Tetragonal Ti3Co2Ga from first principles

Ti3Co2Ga was modelled from Ti3Fe2Ga (P4/mmm) by replacing Fe by Co.

r2SCAN: meta-GGA DFT (our DFT code), gave the structure
HSE06: hybrid DFT (our DFT code), relaxed for itself
PBEsol: plane-wave DFT (our DFT code), relaxed for itself
MACE-MPA-0: machine-learned potential, relaxed for itself

Computing times, on virtual CPUs of a shared AMD EPYC server
Method | k-points | One run
r2SCAN (our DFT code) | 13×13×4 | 49 s on 1 CPU
PBEsol (our DFT code) | 13×13×4 | 29 s on 1 CPU
r2SCAN (our DFT code, second run) | 13×13×4 | 32 s on 1 CPU
MS-B86bl (VASP) | 13×13×4 | not given
HSE06 (our DFT code) | 11×11×3 | 44 s on 4 CPUs
MACE-MPA-0 | n/a | under 1 s on 1 CPU
One run is the wall time to compute the 6-atom cell from scratch, at fixed geometry with those k-points, plus any analysis of its bands, orbitals and charges, which differs between methods.

The properties listed below are for a state with no moment on Co. HSE06 tends to make a metal's bands too wide and its moments too large, so a GGA is often nearer to measurement. The density of states is a broadened average over interpolated bands, and can be 20% or more from the value at the Fermi level itself.

The crystal is tetragonal (P4/mmm). Its primitive cell in fractional coordinates:
a, b, c = 2.818, 2.818, 10.416 Å; α, β, γ = 90°, 90°, 90°
Ti 0 0 0
Ti 0 0 0.3065
Ti 0 0 0.6935
Co 0.5 0.5 0.1426
Co 0.5 0.5 0.8574
Ga 0.5 0.5 0.5

At 0 K, r2SCAN finds no imaginary vibration at the zone centre, though HSE06 finds it unstable against strain.

Property | Method and value
Formation energy (eV/atom) | r2SCAN gives −0.345, HSE06 gives −0.230, PBEsol gives −0.430, MACE-MPA-0 gives −0.400
Volume per atom (Å³) | r2SCAN gives 13.78, HSE06 gives 13.72, PBEsol gives 13.52, MACE-MPA-0 gives 14.06
Bulk modulus (GPa) | PBEsol gives 161, MACE-MPA-0 gives 145
Density of states at E_F (states/eV per atom) | r2SCAN gives 0.91, HSE06 gives 0.50, PBEsol gives 1.03
Shear modulus (GPa) | PBEsol gives 51, MACE-MPA-0 gives 48
Debye temperature from elasticity (K) | PBEsol gives 387, MACE-MPA-0 gives 375

It has no band gap in r2SCAN, and the states at the Fermi level are mainly Ti d and Co d. It has none in HSE06 either.